Relaxed structures: AgInS2

In AgInS2, every Ag atom was replaced by Li, Cu or Au. Each began in the structure of AgInS2, and the atoms and the lattice relaxed within its symmetry.

AgInS2 (Pmn21), relaxed in r2SCAN (our DFT code):
{"group": "Pmn2_1", "cell": {"a": 4.139, "b": 8.314, "c": 5.803}, "sites": [["Ag", "2a", 0, 0.1102, 0.9954], ["In", "2a", 0, 0.6351, 0.9677], ["S", "2a", 0, 0.3789, 0.7268], ["S", "2a", 0, 0.8706, 0.7355]]}

AgInS2 (Pmn21), relaxed in r2SCAN+D3(BJ)-ATM (our DFT code):
{"group": "Pmn2_1", "cell": {"a": 4.119, "b": 8.268, "c": 5.78}, "sites": [["Ag", "2a", 0, 0.1137, 0.9932], ["In", "2a", 0, 0.6365, 0.9687], ["S", "2a", 0, 0.3792, 0.7281], ["S", "2a", 0, 0.8722, 0.7353]]}

AgInS2 (Pmn21), relaxed in rev-vdW-DF2 (CP2K):
{"group": "Pmn2_1", "cell": {"a": 4.182, "b": 8.324, "c": 5.839}, "sites": [["Ag", "2a", 0, 0.1137, 0.9981], ["In", "2a", 0, 0.6356, 0.9659], ["S", "2a", 0, 0.3749, 0.7284], ["S", "2a", 0, 0.8754, 0.733]]}

LiInS2 (Pmn21), relaxed in PBEsol (our DFT code):
{"group": "Pmn2_1", "cell": {"a": 4.018, "b": 8.075, "c": 5.551}, "sites": [["In", "2a", 0, 0.6455, 0.9642], ["Li", "2a", 0, 0.1088, 0.9992], ["S", "2a", 0, 0.3719, 0.7417], ["S", "2a", 0, 0.8834, 0.7202]]}

LiInS2 (Pmn21), relaxed in r2SCAN+D3(BJ)-ATM (our DFT code):
{"group": "Pmn2_1", "cell": {"a": 4.02, "b": 8.075, "c": 5.564}, "sites": [["In", "2a", 0, 0.647, 0.9658], ["Li", "2a", 0, 0.109, 0.998], ["S", "2a", 0, 0.3734, 0.7416], ["S", "2a", 0, 0.8834, 0.72]]}

LiInS2 (Pmn21), relaxed in rev-vdW-DF2 (CP2K):
{"group": "Pmn2_1", "cell": {"a": 4.075, "b": 8.155, "c": 5.59}, "sites": [["In", "2a", 0, 0.6471, 0.9645], ["Li", "2a", 0, 0.1086, 0.9993], ["S", "2a", 0, 0.3707, 0.7443], ["S", "2a", 0, 0.8852, 0.7173]]}

CuInS2 (Pmn21), relaxed in r2SCAN (our DFT code):
{"group": "Pmn2_1", "cell": {"a": 3.949, "b": 7.855, "c": 5.503}, "sites": [["Cu", "2a", 0, 0.1074, 0.9954], ["In", "2a", 0, 0.6524, 0.9675], ["S", "2a", 0, 0.3616, 0.7567], ["S", "2a", 0, 0.897, 0.7059]]}

CuInS2 (Pmn21), relaxed in PBEsol (our DFT code):
{"group": "Pmn2_1", "cell": {"a": 3.912, "b": 7.802, "c": 5.463}, "sites": [["Cu", "2a", 0, 0.1086, 0.9948], ["In", "2a", 0, 0.6515, 0.9658], ["S", "2a", 0, 0.3577, 0.7603], ["S", "2a", 0, 0.8996, 0.7044]]}

CuInS2 (Pmn21), relaxed in r2SCAN+D3(BJ)-ATM (our DFT code):
{"group": "Pmn2_1", "cell": {"a": 3.934, "b": 7.822, "c": 5.478}, "sites": [["Cu", "2a", 0, 0.1082, 0.9951], ["In", "2a", 0, 0.6529, 0.9677], ["S", "2a", 0, 0.3617, 0.7575], ["S", "2a", 0, 0.8976, 0.7052]]}

CuInS2 (Pmn21), relaxed in rev-vdW-DF2 (CP2K):
{"group": "Pmn2_1", "cell": {"a": 3.985, "b": 7.951, "c": 5.534}, "sites": [["Cu", "2a", 0, 0.106, 0.9991], ["In", "2a", 0, 0.6495, 0.9632], ["S", "2a", 0, 0.3568, 0.758], ["S", "2a", 0, 0.899, 0.7052]]}

AuInS2 (Pmn21), unstable to distortion according to a learned potential, relaxed in PBEsol (our DFT code):
{"group": "Pmn2_1", "cell": {"a": 4.081, "b": 8.374, "c": 5.742}, "sites": [["Au", "2a", 0, 0.0556, 0.0273], ["In", "2a", 0, 0.6263, 0.9583], ["S", "2a", 0, 0.3728, 0.7199], ["S", "2a", 0, 0.869, 0.72]]}

AuInS2 (Pmn21), unstable to distortion according to a learned potential, relaxed in r2SCAN+D3(BJ)-ATM (our DFT code):
{"group": "Pmn2_1", "cell": {"a": 4.044, "b": 8.698, "c": 5.614}, "sites": [["Au", "2a", 0, 0.0399, 0.0186], ["In", "2a", 0, 0.6278, 0.9628], ["S", "2a", 0, 0.3784, 0.7315], ["S", "2a", 0, 0.8568, 0.7124]]}

AuInS2 (Pmn21), unstable to distortion according to a learned potential, relaxed in rev-vdW-DF2 (CP2K):
{"group": "Pmn2_1", "cell": {"a": 4.105, "b": 8.656, "c": 5.677}, "sites": [["Au", "2a", 0, 0.0468, 0.0155], ["In", "2a", 0, 0.6267, 0.9647], ["S", "2a", 0, 0.3709, 0.7364], ["S", "2a", 0, 0.86, 0.7088]]}

AuInS2 (Pmn21), held on the lattice of AgInS2, relaxed in r2SCAN (our DFT code):
{"group": "Pmn2_1", "cell": {"a": 4.139, "b": 8.313, "c": 5.803}, "sites": [["Au", "2a", 0, 0.0527, 0.0343], ["In", "2a", 0, 0.626, 0.9586], ["S", "2a", 0, 0.3763, 0.7109], ["S", "2a", 0, 0.868, 0.7215]]}

AuInS2 (Pmn21), held on the lattice of AgInS2, relaxed in PBEsol (our DFT code):
{"group": "Pmn2_1", "cell": {"a": 4.11, "b": 8.158, "c": 5.752}, "sites": [["Au", "2a", 0, 0.0626, 0.0269], ["In", "2a", 0, 0.6257, 0.9616], ["S", "2a", 0, 0.3684, 0.7191], ["S", "2a", 0, 0.8706, 0.7179]]}

AuInS2 (Pmn21), held on the lattice of AgInS2, relaxed in r2SCAN+D3(BJ)-ATM (our DFT code):
{"group": "Pmn2_1", "cell": {"a": 4.119, "b": 8.27, "c": 5.779}, "sites": [["Au", "2a", 0, 0.0517, 0.0288], ["In", "2a", 0, 0.6262, 0.9625], ["S", "2a", 0, 0.3741, 0.7167], ["S", "2a", 0, 0.8654, 0.7174]]}

AuInS2 (Pmn21), held on the lattice of AgInS2, relaxed in rev-vdW-DF2 (CP2K):
{"group": "Pmn2_1", "cell": {"a": 4.182, "b": 8.325, "c": 5.838}, "sites": [["Au", "2a", 0, 0.0582, 0.0279], ["In", "2a", 0, 0.6246, 0.9611], ["S", "2a", 0, 0.368, 0.7191], ["S", "2a", 0, 0.8688, 0.7173]]}
